Relaxed structures from a DFT study of interstitial Mg in Sb2Te3 (R-3m)

They can include metastable forms and reference structures, such as a clean host or a free molecule. Learned potentials proposed many of the starting structures, and made any amorphous part.

A periodic cell (MgSb20Te30, charge +2), relaxed in r2SCAN+rVV10:
51
Lattice="10.7161 -3.7122 0 -4.2864 2.4748 -10.3073 0 14.8487 0" pbc="T T T"
Te -0.044 9.889 -10.289
Te 2.137 13.626 -10.269
Sb 6.459 8.636 -8.54
Sb 4.275 4.869 -8.376
Sb 2.092 8.687 -8.365
Sb -2.088 16.094 -8.397
Sb 6.406 1.16 -8.326
Sb 2.142 1.254 -8.27
Sb -0.011 4.961 -8.314
Sb -2.207 8.528 -8.331
Sb 0.039 12.42 -8.342
Sb 4.246 12.368 -8.337
Te 4.246 7.399 -6.695
Te -2.175 11.118 -6.706
Te 6.432 11.15 -6.694
Te 4.252 -0.003 -6.606
Te -2.159 3.705 -6.634
Te 2.12 3.737 -6.615
Te 6.376 3.668 -6.634
Te -0.044 7.438 -6.623
Te 2.104 11.145 -6.625
Te -0.017 14.865 -6.62
Mg 6.407 8.646 -5.146
Te 6.449 -1.227 -3.698
Te -0.003 2.428 -3.709
Te 4.271 2.461 -3.688
Te 8.579 2.462 -3.713
Te 2.133 6.149 -3.698
Te 0.009 9.869 -3.695
Te 2.162 13.579 -3.692
Te 6.399 6.147 -3.62
Te 4.284 9.898 -3.61
Te 8.591 9.896 -3.633
Sb 8.555 -2.433 -1.971
Sb 2.122 1.204 -1.999
Sb 6.426 1.285 -2.005
Sb -0.036 4.909 -2.042
Sb 8.587 4.933 -1.971
Sb 2.075 8.595 -1.98
Sb 0.032 12.326 -1.957
Sb 4.32 12.48 -1.978
Sb 4.199 4.915 -1.931
Sb 6.367 8.657 -1.757
Te 4.294 0.014 -0.007
Te 8.555 -0.016 -0.01
Te 2.106 3.676 -0.002
Te 6.418 3.718 -0.01
Te 10.694 3.669 -0.045
Te 8.559 7.414 -0.004
Te 2.157 11.123 -0.031
Te 10.697 11.105 -0.006

A periodic cell (MgSb38Te57, charge +2), relaxed in r2SCAN+rVV10:
96
Lattice="-4.2864 9.8991 -10.3073 -15.0026 3.7122 0 -4.2864 12.3739 10.3073" pbc="T T T"
Te -4.29 9.896 -10.294
Sb -17.154 12.365 -8.327
Sb -12.869 12.352 -8.315
Sb -8.569 12.396 -8.267
Te -4.278 7.411 -6.601
Te -15.007 11.133 -6.617
Te -10.72 11.143 -6.595
Te -6.415 11.149 -6.602
Te -17.139 14.843 -6.638
Te -12.868 14.833 -6.629
Te -8.589 14.862 -6.62
Te -10.731 6.168 -3.703
Te -6.428 6.178 -3.705
Te -17.144 9.902 -3.684
Te -12.871 9.909 -3.702
Te -8.573 9.894 -3.722
Te -4.281 9.897 -3.712
Te -15.018 13.629 -3.686
Te -10.709 13.631 -3.688
Te -6.424 13.619 -3.711
Te -17.146 17.329 -3.699
Te -8.553 17.315 -3.665
Te -12.85 17.301 -3.612
Sb -12.87 4.941 -1.973
Sb -8.577 4.921 -2.038
Sb -4.279 4.97 -1.984
Sb -14.995 8.668 -1.977
Sb -10.733 8.655 -2.038
Sb -6.433 8.652 -2.028
Sb -17.176 12.372 -1.992
Sb -12.881 12.406 -2.03
Sb -8.572 12.373 -2.03
Sb -19.286 16.095 -2.036
Sb -15.059 16.1 -1.963
Sb -6.421 16.076 -1.974
Sb -10.633 16.077 -1.921
Sb -17.171 19.772 -1.934
Sb -8.519 19.761 -1.928
Sb -12.844 19.798 -1.718
Te -10.713 3.694 0.004
Te -6.431 3.707 0.001
Te -2.148 3.725 -0.001
Te -12.855 7.428 -0.011
Te -8.577 7.405 -0.035
Te -4.298 7.438 -0.006
Te -10.732 11.144 -0.036
Te -6.417 11.144 -0.027
Te -15.014 11.151 0.002
Te -8.558 14.832 -0.005
Te -17.155 14.859 0.001
Te -12.87 14.857 0.01
Te -19.278 18.548 0.008
Te -15.014 18.551 0.035
Te -10.701 18.55 0.039
Te -21.421 22.258 0.004
Te -17.138 22.259 0.012
Te -12.858 22.289 0.037
Sb -8.591 9.892 1.726
Sb -10.708 6.113 1.933
Sb -6.469 6.134 1.945
Sb -12.915 9.935 1.93
Sb -4.26 9.923 1.941
Sb -10.796 13.614 1.928
Sb -14.993 6.192 1.974
Sb -17.16 9.929 1.985
Sb -15.008 13.618 1.984
Sb -6.373 13.592 1.973
Sb -17.146 17.314 2.043
Sb -12.859 17.32 2.037
Sb -8.55 17.286 2.033
Sb -19.262 21.037 1.996
Sb -15.001 21.045 2.034
Sb -10.698 21.038 2.039
Te -6.415 8.641 3.622
Te -10.733 8.652 3.613
Te -8.581 12.385 3.62
Te -15.007 8.68 3.666
Te -17.159 12.383 3.682
Te -12.877 12.379 3.673
Te -19.285 16.079 3.705
Te -15.006 16.076 3.718
Te -10.721 16.063 3.694
Te -6.417 16.068 3.693
Te -17.152 19.801 3.716
Te -12.857 19.801 3.727
Mg -8.573 9.893 5.16
Te -14.988 11.122 6.63
Te -17.14 14.826 6.642
Te -12.84 14.83 6.622
Te -8.564 14.862 6.634
Te -19.298 18.563 6.642
Te -10.731 11.15 6.686
Te -6.412 11.142 6.699
Sb -14.988 13.579 8.323
Sb -10.676 13.656 8.364
Sb -6.439 13.679 8.379

A periodic cell (MgSb20Te30, charge +2), relaxed in HSE06:
51
Lattice="10.7161 -3.7122 0 -4.2864 2.4748 -10.3073 0 14.8487 0" pbc="T T T"
Te -0.036 9.894 -10.293
Te 2.136 13.619 -10.276
Sb 6.462 8.634 -8.554
Sb 4.276 4.868 -8.381
Sb 2.095 8.681 -8.367
Sb -2.084 16.097 -8.404
Sb 2.149 1.25 -8.282
Sb 6.408 1.157 -8.336
Sb -0.008 4.955 -8.324
Sb -2.21 8.522 -8.329
Sb 0.044 12.423 -8.342
Sb 4.245 12.365 -8.342
Te -2.161 3.704 -6.678
Te 2.124 3.728 -6.656
Te 6.375 3.666 -6.677
Te -0.048 7.43 -6.671
Te 4.256 7.398 -6.732
Te -2.186 11.123 -6.746
Te 2.098 11.144 -6.667
Te 6.43 11.14 -6.735
Te -0.014 14.872 -6.667
Te 4.256 -0.003 -6.647
Mg 6.407 8.647 -5.148
Te -0.009 2.436 -3.665
Te 8.575 2.456 -3.668
Te 2.124 6.14 -3.655
Te 0.017 9.866 -3.651
Te 6.452 -1.217 -3.646
Te 4.272 2.46 -3.645
Te 6.401 6.157 -3.58
Te 4.294 9.893 -3.567
Te 8.582 9.898 -3.598
Te 2.165 13.582 -3.646
Sb 8.554 -2.43 -1.965
Sb 2.12 1.208 -1.991
Sb 6.424 1.294 -1.99
Sb -0.039 4.913 -2.031
Sb 8.585 4.933 -1.966
Sb 2.074 8.589 -1.98
Sb 0.026 12.329 -1.954
Sb 4.322 12.487 -1.98
Sb 4.197 4.916 -1.924
Sb 6.364 8.66 -1.747
Te 4.291 0.009 -0.011
Te 8.557 -0.014 -0.009
Te 2.109 3.683 -0.001
Te 6.417 3.716 -0.01
Te 10.696 3.681 -0.042
Te 8.558 7.414 -0.005
Te 2.15 11.119 -0.026
Te 10.7 11.106 -0.004

A periodic cell (MgSb20Te30, charge +1, net moment 1 μB), relaxed in HSE06:
51
Lattice="10.7161 -3.7122 0 -4.2864 2.4748 -10.3073 0 14.8487 0" pbc="T T T"
Te -0.037 9.887 -10.29
Te 2.135 13.629 -10.272
Sb 6.46 8.637 -8.553
Sb 4.273 4.868 -8.389
Sb 2.092 8.683 -8.368
Sb 0.041 12.421 -8.354
Sb 4.248 12.365 -8.356
Sb -2.086 16.094 -8.401
Sb 6.406 1.16 -8.341
Sb 2.148 1.251 -8.284
Sb -0.002 4.956 -8.33
Sb -2.205 8.534 -8.338
Te 4.247 -0.008 -6.654
Te -2.161 3.708 -6.679
Te 2.121 3.733 -6.659
Te 6.375 3.661 -6.682
Te -0.048 7.434 -6.673
Te 4.259 7.402 -6.733
Te -2.186 11.121 -6.743
Te 6.423 11.131 -6.74
Te 2.099 11.151 -6.674
Te -0.013 14.864 -6.668
Mg 6.408 8.647 -5.152
Te -0.006 2.431 -3.662
Te 8.585 2.461 -3.663
Te 2.126 6.148 -3.653
Te 6.453 -1.213 -3.641
Te 4.274 2.454 -3.642
Te 6.407 6.166 -3.577
Te 0.015 9.859 -3.646
Te 4.296 9.894 -3.573
Te 8.576 9.893 -3.594
Te 2.164 13.581 -3.641
Sb 8.557 -2.426 -1.952
Sb 2.114 1.209 -1.983
Sb 6.426 1.29 -1.986
Sb -0.037 4.911 -2.028
Sb 8.584 4.935 -1.955
Sb 2.074 8.592 -1.969
Sb 0.027 12.327 -1.954
Sb 4.317 12.477 -1.97
Sb 4.198 4.917 -1.927
Sb 6.365 8.66 -1.753
Te 4.286 0.014 -0.008
Te 8.557 -0.015 -0.009
Te 2.113 3.677 -0.001
Te 6.414 3.722 -0.006
Te -0.019 7.382 -0.045
Te 8.558 7.413 -0.006
Te 2.151 11.123 -0.03
Te 10.701 11.101 -0.009

A periodic cell (MgSb20Te30, charge +2), relaxed in DD-RSH-CAM:
51
Lattice="10.7161 -3.7122 0 -4.2864 2.4748 -10.3073 0 14.8487 0" pbc="T T T"
Te -0.042 9.894 -10.293
Te 2.137 13.624 -10.278
Sb 6.459 8.635 -8.542
Sb 4.274 4.867 -8.376
Sb 2.092 8.682 -8.363
Sb -2.085 16.098 -8.399
Sb 6.407 1.16 -8.328
Sb 2.147 1.251 -8.274
Sb -0.008 4.957 -8.316
Sb -2.209 8.524 -8.326
Sb 0.045 12.423 -8.338
Sb 4.243 12.368 -8.336
Te 4.246 7.393 -6.709
Te -2.177 11.117 -6.724
Te 6.43 11.151 -6.712
Te 4.255 -0.001 -6.616
Te -2.162 3.705 -6.648
Te 2.122 3.732 -6.625
Te 6.371 3.667 -6.649
Te -0.048 7.433 -6.64
Te 2.097 11.142 -6.638
Te -0.02 14.872 -6.637
Mg 6.407 8.647 -5.149
Te 6.455 -1.219 -3.675
Te -0.007 2.433 -3.696
Te 4.273 2.459 -3.675
Te 8.576 2.455 -3.699
Te 2.13 6.14 -3.685
Te 0.017 9.868 -3.681
Te 2.165 13.579 -3.677
Te 6.401 6.146 -3.603
Te 4.285 9.899 -3.59
Te 8.591 9.902 -3.621
Sb 8.556 -2.43 -1.97
Sb 2.12 1.206 -1.999
Sb 6.424 1.29 -1.998
Sb -0.037 4.912 -2.039
Sb 8.587 4.93 -1.972
Sb 2.072 8.589 -1.984
Sb 0.028 12.328 -1.959
Sb 4.32 12.485 -1.983
Sb 4.197 4.914 -1.929
Sb 6.366 8.659 -1.759
Te 4.294 0.015 -0.01
Te 8.557 -0.014 -0.009
Te 2.106 3.678 -0.001
Te 6.417 3.716 -0.01
Te 10.696 3.676 -0.04
Te 8.558 7.414 -0.005
Te 2.155 11.119 -0.025
Te 10.699 11.106 -0.004

A periodic cell (MgSb20Te30, charge +1, net moment 1 μB), relaxed in DD-RSH-CAM:
51
Lattice="10.7161 -3.7122 0 -4.2864 2.4748 -10.3073 0 14.8487 0" pbc="T T T"
Te -0.042 9.887 -10.292
Te 2.135 13.634 -10.273
Sb 6.457 8.637 -8.541
Sb 4.271 4.868 -8.383
Sb 2.089 8.684 -8.364
Sb 0.041 12.42 -8.35
Sb 4.245 12.368 -8.35
Sb -2.088 16.096 -8.394
Sb 6.404 1.162 -8.333
Sb 2.145 1.253 -8.275
Sb -0.003 4.957 -8.321
Sb -2.204 8.536 -8.334
Te 6.371 3.662 -6.654
Te 4.249 7.396 -6.711
Te -2.176 11.115 -6.721
Te 6.423 11.141 -6.718
Te 4.245 -0.008 -6.624
Te -2.162 3.709 -6.648
Te 2.119 3.736 -6.625
Te -0.049 7.435 -6.644
Te 2.099 11.15 -6.644
Te -0.019 14.862 -6.638
Mg 6.408 8.647 -5.152
Te 6.456 -1.214 -3.67
Te -0.004 2.428 -3.695
Te 4.275 2.453 -3.674
Te 8.587 2.461 -3.693
Te 2.131 6.149 -3.683
Te 0.015 9.86 -3.676
Te 2.165 13.58 -3.671
Te 6.407 6.156 -3.598
Te 4.287 9.901 -3.595
Te 8.585 9.898 -3.616
Sb 8.56 -2.426 -1.957
Sb 2.115 1.208 -1.991
Sb 6.428 1.287 -1.994
Sb -0.034 4.909 -2.037
Sb 8.587 4.932 -1.96
Sb 2.074 8.592 -1.973
Sb 0.03 12.326 -1.959
Sb 4.316 12.476 -1.973
Sb 4.199 4.915 -1.934
Sb 6.368 8.659 -1.765
Te 4.289 0.019 -0.007
Te 8.557 -0.016 -0.009
Te 2.111 3.673 -0.001
Te 6.414 3.721 -0.007
Te 10.696 3.665 -0.044
Te 8.559 7.413 -0.005
Te 2.156 11.123 -0.028
Te 10.701 11.102 -0.009
